Relaxed structures: CoCu2Al4

In CoCu2Al4, every Co atom was replaced by Rh or Pt. Each began in the structure of CoCu2Al4, and the atoms and the lattice relaxed within its symmetry.

CoCu2Al4 (C2/m), relaxed in LDA (our DFT code):
{"group": "C2/m", "cell": {"a": 8.186, "b": 2.757, "c": 7.951, "beta": 93.1}, "sites": [["Al", "4i", 0.1386, 0, 0.5778], ["Al", "4i", 0.2048, 0.5, 0.8676], ["Co", "2a", 0, 0, 0], ["Cu", "4i", 0.078, 0.5, 0.281]]}

CoCu2Al4 (C2/m), relaxed in r2SCAN+rVV10 (our DFT code):
{"group": "C2/m", "cell": {"a": 8.327, "b": 2.767, "c": 7.986, "beta": 93.11}, "sites": [["Al", "4i", 0.1388, 0, 0.5764], ["Al", "4i", 0.2048, 0.5, 0.8674], ["Co", "2a", 0, 0, 0], ["Cu", "4i", 0.0782, 0.5, 0.282]]}

RhCu2Al4 (C2/m), relaxed in PBEsol (VASP):
{"group": "C2/m", "cell": {"a": 8.36, "b": 2.858, "c": 8.09, "beta": 93.63}, "sites": [["Al", "4i", 0.1393, 0, 0.5754], ["Al", "4i", 0.2091, 0.5, 0.8614], ["Cu", "4i", 0.0774, 0.5, 0.2902], ["Rh", "2a", 0, 0, 0]]}

RhCu2Al4 (C2/m), relaxed in LDA (our DFT code):
{"group": "C2/m", "cell": {"a": 8.253, "b": 2.835, "c": 8.011, "beta": 93.62}, "sites": [["Al", "4i", 0.1391, 0, 0.5757], ["Al", "4i", 0.2096, 0.5, 0.8607], ["Cu", "4i", 0.0772, 0.5, 0.2909], ["Rh", "2a", 0, 0, 0]]}

RhCu2Al4 (C2/m), relaxed in r2SCAN+rVV10 (our DFT code):
{"group": "C2/m", "cell": {"a": 8.378, "b": 2.845, "c": 8.056, "beta": 93.63}, "sites": [["Al", "4i", 0.1394, 0, 0.575], ["Al", "4i", 0.2096, 0.5, 0.8612], ["Cu", "4i", 0.0773, 0.5, 0.2917], ["Rh", "2a", 0, 0, 0]]}

RhCu2Al4 (C2/m), relaxed in HSE06 (our DFT code):
{"group": "C2/m", "cell": {"a": 8.379, "b": 2.866, "c": 8.214, "beta": 93.83}, "sites": [["Al", "4i", 0.1398, 0, 0.5763], ["Al", "4i", 0.2069, 0.5, 0.8642], ["Cu", "4i", 0.0775, 0.5, 0.2888], ["Rh", "2a", 0, 0, 0]]}

PtCu2Al4 (C2/m), relaxed in r2SCAN (our DFT code):
{"group": "C2/m", "cell": {"a": 8.476, "b": 2.858, "c": 8.152, "beta": 94.98}, "sites": [["Al", "4i", 0.1401, 0, 0.5747], ["Al", "4i", 0.2094, 0.5, 0.8577], ["Cu", "4i", 0.0775, 0.5, 0.2968], ["Pt", "2a", 0, 0, 0]]}

PtCu2Al4 (C2/m), relaxed in PBEsol (VASP):
{"group": "C2/m", "cell": {"a": 8.453, "b": 2.863, "c": 8.143, "beta": 94.89}, "sites": [["Al", "4i", 0.1398, 0, 0.5749], ["Al", "4i", 0.2095, 0.5, 0.8577], ["Cu", "4i", 0.0774, 0.5, 0.2949], ["Pt", "2a", 0, 0, 0]]}

PtCu2Al4 (C2/m), relaxed in LDA (our DFT code):
{"group": "C2/m", "cell": {"a": 8.35, "b": 2.848, "c": 8.049, "beta": 94.82}, "sites": [["Al", "4i", 0.1395, 0, 0.575], ["Al", "4i", 0.2098, 0.5, 0.8569], ["Cu", "4i", 0.0774, 0.5, 0.2959], ["Pt", "2a", 0, 0, 0]]}

PtCu2Al4 (C2/m), relaxed in r2SCAN+rVV10 (our DFT code):
{"group": "C2/m", "cell": {"a": 8.465, "b": 2.847, "c": 8.131, "beta": 94.95}, "sites": [["Al", "4i", 0.14, 0, 0.5745], ["Al", "4i", 0.2096, 0.5, 0.8575], ["Cu", "4i", 0.0775, 0.5, 0.2964], ["Pt", "2a", 0, 0, 0]]}

PtCu2Al4 (C2/m), relaxed in HSE06 (our DFT code):
{"group": "C2/m", "cell": {"a": 8.509, "b": 2.866, "c": 8.249, "beta": 95.46}, "sites": [["Al", "4i", 0.1408, 0, 0.5752], ["Al", "4i", 0.208, 0.5, 0.8603], ["Cu", "4i", 0.077, 0.5, 0.2939], ["Pt", "2a", 0, 0, 0]]}

PtCu2Al4 (C2/m), held on the lattice of CoCu2Al4, relaxed in r2SCAN (our DFT code):
{"group": "C2/m", "cell": {"a": 8.335, "b": 2.775, "c": 8.011, "beta": 93.11}, "sites": [["Al", "4i", 0.1392, 0, 0.5746], ["Al", "4i", 0.2124, 0.5, 0.8555], ["Cu", "4i", 0.0779, 0.5, 0.2974], ["Pt", "2a", 0, 0, 0]]}

PtCu2Al4 (C2/m), held on the lattice of CoCu2Al4, relaxed in PBEsol (VASP):
{"group": "C2/m", "cell": {"a": 8.3, "b": 2.781, "c": 8.038, "beta": 93.13}, "sites": [["Al", "4i", 0.1391, 0, 0.5751], ["Al", "4i", 0.2125, 0.5, 0.8556], ["Cu", "4i", 0.0774, 0.5, 0.2958], ["Pt", "2a", 0, 0, 0]]}

PtCu2Al4 (C2/m), held on the lattice of CoCu2Al4, relaxed in LDA (our DFT code):
{"group": "C2/m", "cell": {"a": 8.186, "b": 2.757, "c": 7.951, "beta": 93.1}, "sites": [["Al", "4i", 0.1389, 0, 0.5752], ["Al", "4i", 0.2129, 0.5, 0.8546], ["Cu", "4i", 0.0775, 0.5, 0.2968], ["Pt", "2a", 0, 0, 0]]}

PtCu2Al4 (C2/m), held on the lattice of CoCu2Al4, relaxed in r2SCAN+rVV10 (our DFT code):
{"group": "C2/m", "cell": {"a": 8.327, "b": 2.767, "c": 7.985, "beta": 93.11}, "sites": [["Al", "4i", 0.1391, 0, 0.5745], ["Al", "4i", 0.2125, 0.5, 0.8554], ["Cu", "4i", 0.0778, 0.5, 0.2971], ["Pt", "2a", 0, 0, 0]]}

PtCu2Al4 (C2/m), held on the lattice of CoCu2Al4, relaxed in HSE06 (our DFT code):
{"group": "C2/m", "cell": {"a": 8.353, "b": 2.798, "c": 8.091, "beta": 92.62}, "sites": [["Al", "4i", 0.1394, 0, 0.5759], ["Al", "4i", 0.2119, 0.5, 0.8577], ["Cu", "4i", 0.0775, 0.5, 0.295], ["Pt", "2a", 0, 0, 0]]}
